CoNi3 (Cmmm)

The starting structure is that of Ni (Fm-3m), with 1/4 of the Ni replaced by Co in one ordered arrangement.

How was it computed?
PBEsol: plane-wave DFT (Quantum ESPRESSO), gave the structure
MACE-MPA-0: machine-learned potential, relaxed for itself
r2SCAN: meta-GGA DFT (VASP), at the PBEsol geometry

Computing times, on virtual CPUs of a shared AMD EPYC server
Method | k-points | One run
PBEsol (Quantum ESPRESSO) | 10×10×16 | 2.4 min on 8 CPUs
r2SCAN (VASP) | 10×10×16 | not given
MACE-MPA-0 | n/a | under 1 s on 1 CPU
One run is the wall time to compute the 4-atom cell from scratch, at fixed geometry with those k-points, plus any analysis of its bands, orbitals and charges, which differs between methods.

The density of states is a broadened average over interpolated bands, and can be 20% or more from the value at the Fermi level itself. Bulk CoNi3 was computed with parallel spins. At its relaxed geometry under PBEsol, the lower of two antiparallel starts ends about 50 meV per magnetic atom higher, and no other order was tried. The k-mesh alone can make changes of about 3% in the density of states, so its trend here is hardly resolved.

Where are the atoms?
data_CoNi3
_symmetry_space_group_name_H-M 'Cmmm'
_symmetry_Int_Tables_number 65
_cell_length_a 4.893
_cell_length_b 6.959
_cell_length_c 2.439
_cell_angle_alpha 90
_cell_angle_beta 90
_cell_angle_gamma 90
loop_
_atom_site_label
_atom_site_fract_x
_atom_site_fract_y
_atom_site_fract_z
Co1 0 0 0
Ni1 0 0.5 0
Ni2 0.25 0.25 0.5

What does the calculation predict?
Property | PBEsol | MACE-MPA-0 | r2SCAN
Formation energy (eV/atom) | 0.007 | 0.010 | n/a
Spin moment per atom (μB) | 0.91 | n/a | 1.01
Volume per atom (Å³) | 10.38 | 10.95 | n/a
Bulk modulus (GPa) | n/a | 218 | n/a
Density of states at E_F (states/eV per atom) | 1.34 | n/a | 0.98

It has no band gap in PBEsol, and the states at the Fermi level are mainly Ni d and Co d.

What has been measured?
The measured saturation moment per atom is 0.9625 μB (Wollan et al., 1962; on samples of about this composition whose sites are disordered; it includes the orbital moment), while PBEsol gives 0.91 μB.

What is known of its stability?
At 0 K, MACE-MPA-0 finds no imaginary vibration in a supercell of 64 atoms.